Relaxed structures: Mo2C

Films of Mo2C were cut with (001) or (010) faces. Each has the bulk's composition, and bare surfaces. The in-plane lattice was held at the bulk's, and all atoms relaxed.

The (001) surface of Mo2C (Pbcn), 7.8 Å film, relaxed in PBEsol (VASP):
18
Lattice="4.7129 0 0 0 6.0087 0 0 0 19.9381" pbc="T T F"
Mo 0.949 2.036 6.809
Mo 1.407 5.04 6.809
C 2.492 0.792 7.248
C 4.577 3.796 7.248
Mo 3.45 2.369 8.234
Mo 3.619 5.374 8.234
Mo 1.165 0.795 9.111
Mo 1.192 3.799 9.111
C 0 2.304 9.969
C 2.356 5.308 9.969
Mo 3.548 0.795 10.827
Mo 3.521 3.799 10.827
Mo 1.262 2.369 11.704
Mo 1.094 5.374 11.704
C 2.221 0.792 12.69
C 0.136 3.796 12.69
Mo 3.764 2.036 13.13
Mo 3.306 5.04 13.13
